Relaxed structures: CoPdNi2

In CoPdNi2, one Co atom in 8 was replaced by Al, Mn or Zn. All runs used one cell of 32 atoms, in which the atoms and the lattice relaxed.

CoPdNi2 (P4/mmm), spin-polarized, relaxed in r2SCAN:
{"group": "P4/mmm", "cell": {"a": 2.585, "c": 7.038}, "sites": [["Co", "1a", 0, 0, 0], ["Ni", "2h", 0.5, 0.5, 0.2292], ["Pd", "1b", 0, 0, 0.5]]}

CoPdNi2 (P4/mmm), spin-polarized, relaxed in r2SCAN+rVV10:
{"group": "P4/mmm", "cell": {"a": 2.576, "c": 7.01}, "sites": [["Co", "1a", 0, 0, 0], ["Ni", "2h", 0.5, 0.5, 0.2295], ["Pd", "1b", 0, 0, 0.5]]}

Al substituting for Co in CoPdNi2 (P4/mmm), 1 in 8, spin-polarized, relaxed in r2SCAN:
{"group": "I4/mmm", "cell": {"a": 7.33, "c": 14.091}, "sites": [["Al", "2a", 0, 0, 0], ["Co", "2b", 0, 0, 0.5], ["Co", "4c", 0, 0.5, 0], ["Co", "8h", 0.2442, 0.2442, 0.5], ["Ni", "16n", 0, 0.2503, 0.3842], ["Ni", "16n", 0, 0.2514, 0.1146], ["Pd", "4d", 0, 0.5, 0.25], ["Pd", "4e", 0, 0, 0.2484], ["Pd", "8f", 0.25, 0.25, 0.25]]}

Al substituting for Co in CoPdNi2 (P4/mmm), 1 in 8, spin-polarized, relaxed in PBEsol:
{"group": "I4/mmm", "cell": {"a": 7.274, "c": 14.03}, "sites": [["Al", "2a", 0, 0, 0], ["Co", "2b", 0, 0, 0.5], ["Co", "4c", 0, 0.5, 0], ["Co", "8h", 0.2439, 0.2439, 0.5], ["Ni", "16n", 0, 0.2501, 0.3839], ["Ni", "16n", 0, 0.2521, 0.115], ["Pd", "4d", 0, 0.5, 0.25], ["Pd", "4e", 0, 0, 0.2483], ["Pd", "8f", 0.25, 0.25, 0.25]]}

Al substituting for Co in CoPdNi2 (P4/mmm), 1 in 8, spin-polarized, relaxed in r2SCAN+rVV10:
{"group": "I4/mmm", "cell": {"a": 7.303, "c": 14.034}, "sites": [["Al", "2a", 0, 0, 0], ["Co", "2b", 0, 0, 0.5], ["Co", "4c", 0, 0.5, 0], ["Co", "8h", 0.2442, 0.2442, 0.5], ["Ni", "16n", 0, 0.2502, 0.3841], ["Ni", "16n", 0, 0.2515, 0.1147], ["Pd", "4d", 0, 0.5, 0.25], ["Pd", "4e", 0, 0, 0.2484], ["Pd", "8f", 0.25, 0.25, 0.25]]}

Mn substituting for Co in CoPdNi2 (P4/mmm), 1 in 8, spin-polarized, relaxed in r2SCAN:
{"group": "I4/mmm", "cell": {"a": 7.327, "c": 14.142}, "sites": [["Co", "2b", 0, 0, 0.5], ["Co", "4c", 0, 0.5, 0], ["Co", "8h", 0.2451, 0.2451, 0.5], ["Mn", "2a", 0, 0, 0], ["Ni", "16n", 0, 0.2498, 0.3842], ["Ni", "16n", 0, 0.2531, 0.1154], ["Pd", "4d", 0, 0.5, 0.25], ["Pd", "4e", 0, 0, 0.2484], ["Pd", "8f", 0.25, 0.25, 0.25]]}

Mn substituting for Co in CoPdNi2 (P4/mmm), 1 in 8, spin-polarized, relaxed in PBEsol:
{"group": "I4/mmm", "cell": {"a": 7.266, "c": 14.06}, "sites": [["Co", "2b", 0, 0, 0.5], ["Co", "4c", 0, 0.5, 0], ["Co", "8h", 0.2459, 0.2459, 0.5], ["Mn", "2a", 0, 0, 0], ["Ni", "16n", 0, 0.25, 0.3841], ["Ni", "16n", 0, 0.2518, 0.1152], ["Pd", "4d", 0, 0.5, 0.25], ["Pd", "4e", 0, 0, 0.2488], ["Pd", "8f", 0.25, 0.25, 0.25]]}

Mn substituting for Co in CoPdNi2 (P4/mmm), 1 in 8, spin-polarized, relaxed in r2SCAN+rVV10:
{"group": "I4/mmm", "cell": {"a": 7.3, "c": 14.083}, "sites": [["Co", "2b", 0, 0, 0.5], ["Co", "4c", 0, 0.5, 0], ["Co", "8h", 0.2451, 0.2451, 0.5], ["Mn", "2a", 0, 0, 0], ["Ni", "16n", 0, 0.2498, 0.3841], ["Ni", "16n", 0, 0.253, 0.1155], ["Pd", "4d", 0, 0.5, 0.25], ["Pd", "4e", 0, 0, 0.2484], ["Pd", "8f", 0.25, 0.25, 0.25]]}

Zn substituting for Co in CoPdNi2 (P4/mmm), 1 in 8, spin-polarized, relaxed in r2SCAN:
{"group": "I4/mmm", "cell": {"a": 7.33, "c": 14.095}, "sites": [["Co", "2b", 0, 0, 0.5], ["Co", "4c", 0, 0.5, 0], ["Co", "8h", 0.2442, 0.2442, 0.5], ["Ni", "16n", 0, 0.2502, 0.3842], ["Ni", "16n", 0, 0.2525, 0.1149], ["Pd", "4d", 0, 0.5, 0.25], ["Pd", "4e", 0, 0, 0.2483], ["Pd", "8f", 0.25, 0.25, 0.25], ["Zn", "2a", 0, 0, 0]]}

Zn substituting for Co in CoPdNi2 (P4/mmm), 1 in 8, spin-polarized, relaxed in PBEsol:
{"group": "I4/mmm", "cell": {"a": 7.277, "c": 14.02}, "sites": [["Co", "2b", 0, 0, 0.5], ["Co", "4c", 0, 0.5, 0], ["Co", "8h", 0.2441, 0.2441, 0.5], ["Ni", "16n", 0, 0.2501, 0.384], ["Ni", "16n", 0, 0.2528, 0.1153], ["Pd", "4d", 0, 0.5, 0.25], ["Pd", "4e", 0, 0, 0.2483], ["Pd", "8f", 0.25, 0.25, 0.25], ["Zn", "2a", 0, 0, 0]]}

Zn substituting for Co in CoPdNi2 (P4/mmm), 1 in 8, spin-polarized, relaxed in r2SCAN+rVV10:
{"group": "I4/mmm", "cell": {"a": 7.304, "c": 14.029}, "sites": [["Co", "2b", 0, 0, 0.5], ["Co", "4c", 0, 0.5, 0], ["Co", "8h", 0.2443, 0.2443, 0.5], ["Ni", "16n", 0, 0.2501, 0.3841], ["Ni", "16n", 0, 0.2524, 0.1149], ["Pd", "4d", 0, 0.5, 0.25], ["Pd", "4e", 0, 0, 0.2482], ["Pd", "8f", 0.25, 0.25, 0.25], ["Zn", "2a", 0, 0, 0]]}
